Relaxed structures: Bi2O2Se

In Bi2O2Se, every Se atom was replaced by S or Te. Each began in the structure of Bi2O2Se, and the atoms and the lattice relaxed within its symmetry.

Bi2O2S (I4/mmm), relaxed in LDA (VASP):
{"group": "I4/mmm", "cell": {"a": 3.792, "c": 11.811}, "sites": [["Bi", "4e", 0, 0, 0.3583], ["O", "4d", 0, 0.5, 0.25], ["S", "2a", 0, 0, 0]]}

Bi2O2Te (I4/mmm), relaxed in LDA (VASP):
{"group": "I4/mmm", "cell": {"a": 3.942, "c": 12.517}, "sites": [["Bi", "4e", 0, 0, 0.348], ["O", "4d", 0, 0.5, 0.25], ["Te", "2a", 0, 0, 0]]}

Bi2O2Te (I4/mmm), held on the lattice of Bi2O2Se, relaxed in LDA (VASP):
{"group": "I4/mmm", "cell": {"a": 3.847, "c": 12.04}, "sites": [["Bi", "4e", 0, 0, 0.3521], ["O", "4d", 0, 0.5, 0.25], ["Te", "2a", 0, 0, 0]]}
